Orthorhombic La2OsPd from first principles

This crystal was derived from La2RuPd (Amm2) by replacing Ru by Os. Relaxed with PBEsol (VASP) in place of PBEsol (our DFT code), this cell has proportions that differ by 9%, so its geometry is uncertain.

Structure relaxed by r2SCAN in our DFT code. Relaxed separately: the hybrid HSE06 (our DFT code).

Computing times, on virtual CPUs of a shared Intel Xeon server
Method | k-points | One run
r2SCAN (our DFT code) | 8×10×10 | 3.9 min on 1 CPU
OFR2 (VASP) | 8×10×10 | not given
r2SCAN+D3(BJ) (our DFT code) | 8×10×10 | 2.1 min on 1 CPU
HSE06 (our DFT code) | 7×8×8 | 2.4 min on 4 CPUs
HISS (our DFT code) | 7×8×8 | 2.7 min on 4 CPUs
One run is the wall time to compute the 4-atom cell from scratch, at fixed geometry with those k-points, plus any analysis of its bands, orbitals and charges, which differs between methods.

The plasma energy is the unscreened one, from the bands' slopes on the Fermi surface, which was sampled on a fine grid of its own, and not on the k-mesh. It is not the plasmon's energy, which is shifted by transitions between bands. Among metals that have been measured, Drude fits to optical data mostly come within 10% of such values for simple and noble metals. They are up to about 40% lower for transition metals and their compounds, and lower still for strongly correlated ones. The mean over directions is a root mean square. Spin-orbit coupling can matter with Os: in tests on metals with 5d elements, it lowered the plasma energy by 5% typically and 17% at most. The product ρλ of resistivity and mean free path follows from the Fermi surface alone, which was sampled on a fine grid of its own, and not on the k-mesh. It assumes one mean free path λ for all electrons, and gives neither ρ nor λ by itself. The smaller it is, the less resistivity a thin film's or wire's surfaces add. As a guide to real films it is rough: among metals that have been measured, fits to resistivity against thickness match it for some, and are larger for most, at times tenfold. The mean over directions is a harmonic one. Spin-orbit coupling can matter with Os: in tests on W and Pt, it raised ρλ by 10 to 25%. HSE06 tends to make a metal's bands too wide and its moments too large, so a GGA is often nearer to measurement.

Formation energy (eV/atom): r2SCAN gives −0.353, HSE06 gives −0.365
Volume per atom (Å³): r2SCAN gives 24.21, HSE06 gives 24.10
Drude plasma energy (mean over directions), in eV: r2SCAN gives 3.05
Resistivity times mean free path, ρλ (mean over directions), in 10⁻¹⁶ Ω m²: r2SCAN gives 26.2

It has no band gap in r2SCAN. It has none in HSE06 or HISS either.

At 0 K, PBEsol in our DFT code finds no imaginary vibration in a supercell of 192 atoms.

{"space_group": "Amm2 (No. 38)", "abc_angstrom": [4.692, 3.806, 10.845], "angles": [90, 90, 90], "sites": [["Os", "2a", 0, 0, 0.7401], ["Pd", "2b", 0.5, 0, 0.568], ["La", "2a", 0, 0, 0.0112], ["La", "2b", 0.5, 0, 0.2874]]}